Relaxed structures: Zn3P2

Hydrostatic pressure was applied to Zn3P2. The atoms and the lattice relaxed at each pressure.

Zn3P2 (P42/nmc), relaxed in r2SCAN (VASP):
{"group": "P4_2/nmc", "origin": 2, "cell": {"a": 8.034, "c": 11.317}, "sites": [["P", "4c", 0.25, 0.75, 0.5029], ["P", "4d", 0.25, 0.25, 0.0042], ["P", "8f", 0.004, 0.504, 0.25], ["Zn", "8g", 0.0026, 0.75, 0.3976], ["Zn", "8g", 0.0341, 0.25, 0.8647], ["Zn", "8g", 0.035, 0.75, 0.8561]]}

Zn3P2 (P42/nmc), at 5 GPa, relaxed in r2SCAN (VASP):
{"group": "P4_2/nmc", "origin": 2, "cell": {"a": 7.885, "c": 11.082}, "sites": [["P", "4c", 0.25, 0.75, 0.5026], ["P", "4d", 0.25, 0.25, 0.0044], ["P", "8f", 0.0026, 0.5026, 0.25], ["Zn", "8g", 0.0029, 0.75, 0.3936], ["Zn", "8g", 0.0291, 0.25, 0.8666], ["Zn", "8g", 0.0293, 0.75, 0.8588]]}

Zn3P2 (P42/nmc), at 5 GPa, relaxed in PBEsol (GPAW):
{"group": "P4_2/nmc", "origin": 2, "cell": {"a": 7.835, "c": 10.997}, "sites": [["P", "4c", 0.25, 0.75, 0.0004], ["P", "4d", 0.25, 0.25, 0.003], ["P", "8f", 0.0006, 0.5006, 0.75], ["Zn", "8g", 0.0013, 0.75, 0.3901], ["Zn", "8g", 0.0247, 0.25, 0.8659], ["Zn", "8g", 0.0247, 0.75, 0.8644]]}

Zn3P2 (P42/nmc), at 10 GPa, relaxed in r2SCAN (VASP):
{"group": "P4_2/nmc", "origin": 2, "cell": {"a": 7.758, "c": 10.918}, "sites": [["P", "4c", 0.25, 0.75, 0.5034], ["P", "4d", 0.25, 0.25, 0.0035], ["P", "8f", 0.0014, 0.5014, 0.25], ["Zn", "8g", 0.0032, 0.75, 0.3922], ["Zn", "8g", 0.0249, 0.75, 0.861], ["Zn", "8g", 0.0255, 0.25, 0.8673]]}

Zn3P2 (P42/nmc), at 10 GPa, relaxed in PBEsol (GPAW):
{"group": "P4_2/nmc", "origin": 2, "cell": {"a": 7.716, "c": 10.831}, "sites": [["P", "4c", 0.25, 0.75, 0.0022], ["P", "4d", 0.25, 0.25, 0.0014], ["P", "8f", 0.0034, 0.5034, 0.75], ["Zn", "8g", 0, 0.25, 0.6123], ["Zn", "8g", 0.0224, 0.25, 0.8652], ["Zn", "8g", 0.0224, 0.75, 0.8678]]}

Zn3P2 (P42/nmc), at 15 GPa, relaxed in r2SCAN (VASP):
{"group": "P4_2/nmc", "origin": 2, "cell": {"a": 7.669, "c": 10.736}, "sites": [["P", "4c", 0.25, 0.75, 0.5094], ["P", "4d", 0.25, 0.25, 0.0016], ["P", "8f", 0.0028, 0.5028, 0.25], ["Zn", "8g", 0.0046, 0.75, 0.3935], ["Zn", "8g", 0.0181, 0.75, 0.8591], ["Zn", "8g", 0.0189, 0.25, 0.8702]]}

Zn3P2 (P42/nmc), at 15 GPa, relaxed in PBEsol (GPAW):
{"group": "P4_2/nmc", "origin": 2, "cell": {"a": 7.691, "c": 10.359}, "sites": [["P", "4c", 0.25, 0.75, 0.5469], ["P", "4d", 0.25, 0.25, 0.4989], ["P", "8f", 0.0178, 0.5178, 0.25], ["Zn", "8g", 0.002, 0.75, 0.1121], ["Zn", "8g", 0.0083, 0.25, 0.1625], ["Zn", "8g", 0.0168, 0.75, 0.4099]]}

Zn3P2 (P42/nmc), at 20 GPa, relaxed in r2SCAN (VASP):
{"group": "P4_2/nmc", "origin": 2, "cell": {"a": 7.584, "c": 10.609}, "sites": [["P", "4c", 0.25, 0.75, 0.5074], ["P", "4d", 0.25, 0.25, 0.4996], ["P", "8f", 0, 0.5, 0.25], ["Zn", "8g", 0.003, 0.75, 0.3914], ["Zn", "8g", 0.0161, 0.75, 0.8631], ["Zn", "8g", 0.017, 0.25, 0.8689]]}

Zn3P2 (P42/nmc), at 20 GPa, relaxed in PBEsol (GPAW):
{"group": "P4_2/nmc", "origin": 2, "cell": {"a": 7.546, "c": 10.52}, "sites": [["P", "4c", 0.25, 0.75, 0.5065], ["P", "4d", 0.25, 0.25, 0.4958], ["P", "8f", 0.0034, 0.5034, 0.75], ["Zn", "8g", 0.0016, 0.75, 0.3898], ["Zn", "8g", 0.0115, 0.75, 0.8679], ["Zn", "8g", 0.0131, 0.25, 0.867]]}
